Crystal record: HgSiO3 (R32)

This crystal was modelled from HgGeO3 (R32; itself made from Al2O3 by substitution) by replacing Ge by Si.

How was it computed?
The geometry is from r2SCAN (VASP, 520 eV cutoff) under symmetry constraints. Values from PBE (VASP) and the machine-learned potential SevenNet-l3i5 follow a separate relaxation.

Computing times, on virtual CPUs of a shared server
Method | k-points | One run
r2SCAN (VASP) | 8×8×8 | 3.8 min on 1 CPU
PBE (VASP) | 8×8×8 | 1.8 min on 1 CPU
r2SCAN+D3(BJ) (VASP) | 8×8×8 | 6.6 min on 1 CPU
SevenNet-l3i5 | n/a | under 1 s on 1 CPU
One run is the wall time to compute the 10-atom cell from scratch, at fixed geometry with those k-points, plus any analysis of its bands, orbitals and charges, which differs between methods.

A machine-learned potential finds that this structure, once disturbed, distorts and gains at least 9 meV per atom. Spin-orbit coupling is left out of the properties listed below, though the crystal holds Hg.

Where are the atoms?
The crystal is trigonal (R32). Its primitive cell in extended XYZ format, in Å:
10
Lattice="2.677 1.5456 4.3048 -2.677 1.5456 4.3048 0 -3.0912 4.3048" pbc="T T T"
O 1.396 1.546 4.305
O -1.081 -1.872 6.457
O 0.641 -1.981 4.305
O -2.036 0.436 4.305
O -1.081 1.872 6.457
O 2.162 0 6.457
Si 0 0 11.578
Si 0 0 1.336
Hg 0 0 4.915
Hg 0 0 7.999

What does the calculation predict?
Property | r2SCAN | PBE | SevenNet-l3i5
Band gap (eV) | 0.60 | 0.06 | n/a
Formation energy (eV/atom) | −1.566 | −1.362 | −1.372
Volume per atom (Å³) | 10.69 | 11.05 | 10.97
Bulk modulus (GPa) | n/a | n/a | 168
Harmonic-mean electron mass (m_e) | 0.198 | n/a | n/a
Harmonic-mean hole mass (m_e) | 1.15 | n/a | n/a

In r2SCAN the gap is indirect; the valence edge is mainly O p and Hg d; the conduction edge is mainly Hg s and O s.

What is known of its stability?
At 0 K, SevenNet-l3i5 finds it unstable, with imaginary vibration at the zone centre (down to 89i cm⁻¹).